Relaxed structures: AlB5As6

Biaxial strain was applied to AlB5As6 in the (100) plane. Positive strain is tensile. Indices refer to the conventional cell of the ordered crystal (Pm). On the cubic axes of the simpler crystal in which B and Al aren't told apart, (100) is of the type {211}. The atoms and the rest of the lattice relaxed, so that the only stress is the imposed one.

AlB5As6 (Pm), +1% biaxial strain in the (100) plane, relaxed in rev-vdW-DF2 (VASP):
{"group": "Pm", "cell": {"a": 6.088, "b": 3.526, "c": 8.72, "beta": 90.2}, "sites": [["Al", "1b", 0.2187, 0.5, 0.6756], ["As", "1a", 0.0276, 0, 0.787], ["As", "1a", 0.3931, 0, 0.0896], ["As", "1a", 0.7244, 0, 0.4331], ["As", "1b", 0.2248, 0.5, 0.401], ["As", "1b", 0.5778, 0.5, 0.7707], ["As", "1b", 0.8821, 0.5, 0.1059], ["B", "1a", 0.0475, 0, 0.0275], ["B", "1a", 0.3963, 0, 0.3316], ["B", "1a", 0.7225, 0, 0.685], ["B", "1b", 0.5603, 0.5, 0.0121], ["B", "1b", 0.8844, 0.5, 0.3457]]}

AlB5As6 (Pm), +2% biaxial strain in the (100) plane, relaxed in rev-vdW-DF2 (VASP):
{"group": "Pm", "cell": {"a": 6.066, "b": 3.561, "c": 8.807, "beta": 90.07}, "sites": [["Al", "1b", 0.2177, 0.5, 0.6751], ["As", "1a", 0.029, 0, 0.7874], ["As", "1a", 0.3932, 0, 0.0899], ["As", "1a", 0.7245, 0, 0.4328], ["As", "1b", 0.2249, 0.5, 0.4012], ["As", "1b", 0.5777, 0.5, 0.7712], ["As", "1b", 0.8824, 0.5, 0.1058], ["B", "1a", 0.0475, 0, 0.0272], ["B", "1a", 0.3959, 0, 0.3314], ["B", "1a", 0.7225, 0, 0.6858], ["B", "1b", 0.56, 0.5, 0.0121], ["B", "1b", 0.8842, 0.5, 0.345]]}

AlB5As6 (Pm), +3% biaxial strain in the (100) plane, relaxed in rev-vdW-DF2 (VASP):
{"group": "Pm", "cell": {"a": 6.045, "b": 3.596, "c": 8.893, "beta": 90.05}, "sites": [["Al", "1b", 0.7834, 0.5, 0.6747], ["As", "1a", 0.2755, 0, 0.4325], ["As", "1a", 0.6066, 0, 0.0903], ["As", "1a", 0.9696, 0, 0.7876], ["As", "1b", 0.1174, 0.5, 0.1056], ["As", "1b", 0.4225, 0.5, 0.7718], ["As", "1b", 0.775, 0.5, 0.4013], ["B", "1a", 0.2775, 0, 0.6867], ["B", "1a", 0.6044, 0, 0.3311], ["B", "1a", 0.9524, 0, 0.027], ["B", "1b", 0.116, 0.5, 0.3442], ["B", "1b", 0.4403, 0.5, 0.0121]]}

AlB5As6 (Pm), +3% biaxial strain in the (100) plane, other dimensions held, relaxed in rev-vdW-DF2 (VASP):
{"group": "Pm", "cell": {"a": 6.112, "b": 3.596, "c": 8.893, "beta": 90.36}, "sites": [["Al", "1b", 0.2171, 0.5, 0.6756], ["As", "1a", 0.0293, 0, 0.787], ["As", "1a", 0.393, 0, 0.0902], ["As", "1a", 0.7247, 0, 0.4323], ["As", "1b", 0.2251, 0.5, 0.4016], ["As", "1b", 0.5775, 0.5, 0.7715], ["As", "1b", 0.8825, 0.5, 0.1055], ["B", "1a", 0.0474, 0, 0.0266], ["B", "1a", 0.3955, 0, 0.3313], ["B", "1a", 0.7226, 0, 0.6866], ["B", "1b", 0.5598, 0.5, 0.0123], ["B", "1b", 0.8848, 0.5, 0.3444]]}
